Relaxed structures: IrCuAl2

In IrCuAl2, one Al atom in 16 (12-fold site) was replaced by Fe or Pb. All runs used one cell of 32 atoms, in which the atoms and the lattice relaxed.

Fe substituting for Al (12-fold site) in IrCuAl2 (Cmme), 1 in 16, spin-polarized, relaxed in PBE:
{"group": "F222", "cell": {"a": 10.175, "b": 10.448, "c": 16.374}, "sites": [["Al", "4c", 0.25, 0.25, 0.25], ["Al", "8f", 0, 0.2489, 0.5], ["Al", "8h", 0.25, 0.25, 0.001], ["Al", "8j", 0.0077, 0.25, 0.75], ["Al", "16k", 0.1246, 0.086, 0.1246], ["Al", "16k", 0.127, 0.0877, 0.6264], ["Cu", "4a", 0, 0, 0], ["Cu", "4b", 0, 0, 0.5], ["Cu", "8e", 0.249, 0, 0.5], ["Cu", "8g", 0, 0, 0.2503], ["Cu", "8i", 0.25, 0.0026, 0.75], ["Fe", "4d", 0.25, 0.25, 0.75], ["Ir", "16k", 0.1234, 0.1587, 0.8788], ["Ir", "16k", 0.1251, 0.1598, 0.3743]]}

Pb substituting for Al (12-fold site) in IrCuAl2 (Cmme), 1 in 16, relaxed in PBE:
{"group": "F222", "cell": {"a": 10.405, "b": 10.561, "c": 16.347}, "sites": [["Al", "4c", 0.25, 0.25, 0.25], ["Al", "8f", 0, 0.2477, 0.5], ["Al", "8h", 0.25, 0.25, 0.5015], ["Al", "8j", 0.0079, 0.25, 0.25], ["Al", "16k", 0.1233, 0.0861, 0.6221], ["Al", "16k", 0.1279, 0.0873, 0.1233], ["Cu", "4a", 0, 0, 0], ["Cu", "4b", 0, 0, 0.5], ["Cu", "8e", 0.249, 0, 0.5], ["Cu", "8g", 0, 0, 0.2496], ["Cu", "8i", 0.25, 0.0096, 0.25], ["Ir", "16k", 0.1122, 0.1553, 0.8801], ["Ir", "16k", 0.125, 0.1575, 0.3748], ["Pb", "4d", 0.25, 0.25, 0.75]]}
